FeCo2Ni2Pt (Cm)

This crystal was modelled from FeCo4Pt (Amm2; itself made from Co by substitution) by making a 2 + 2 superlattice of Co and Ni (100) planes (on the ordered crystal's own axes).

We optimised the atoms and lattice with plane-wave PBEsol in VASP, keeping the symmetry. For comparison we relaxed it with the machine-learned potential PET-OMat-S.

Computing times, on virtual CPUs of a shared Intel Xeon server
Method | k-points | One run
PBEsol (VASP) | 9×9×5 | 4.6 min on 16 CPUs
PET-OMat-S | n/a | under 1 s on 1 CPU
One run is the wall time to compute the 12-atom cell from scratch, at fixed geometry with those k-points, plus any analysis of its bands, orbitals and charges, which differs between methods.

The density of states is a broadened average over interpolated bands, and can be 20% or more from the value at the Fermi level itself. The spins were started parallel, and another order may lie lower.

The crystal is monoclinic (Cm). Its primitive cell in fractional coordinates:
a, b, c = 3.574, 5.632, 7.154 Å; α, β, γ = 90°, 90°, 108.5°
Fe 0.0062 0.0124 0.9976
Fe 0.0053 0.0106 0.5014
Ni 0.3359 0.6717 0.9993
Ni 0.6608 0.3215 0.9998
Ni 0.5038 0.0076 0.2517
Ni 0.1628 0.3257 0.2511
Co 0.3305 0.661 0.5014
Co 0.6627 0.3255 0.4995
Co 0.5043 0.0087 0.7477
Co 0.1626 0.3251 0.7491
Pt 0.8332 0.6665 0.2505
Pt 0.8319 0.6637 0.751

Property | Method and value
Formation energy (eV/atom) | PBEsol gives −0.072, PET-OMat-S gives −0.086
Spin moment per atom (μB) | PBEsol gives 1.26
Volume per atom (Å³) | PBEsol gives 11.38, PET-OMat-S gives 11.85
Bulk modulus (GPa) | PET-OMat-S gives 168
Density of states within 0.4 eV of E_F (states/eV per atom) | PBEsol gives 1.05

It has no band gap in PBEsol, and the states at the Fermi level are mainly Co d and Ni d. In Quantum ESPRESSO, PBEsol converged to another spin state.

At 0 K, PET-OMat-S finds no imaginary vibration in a supercell of 48 atoms.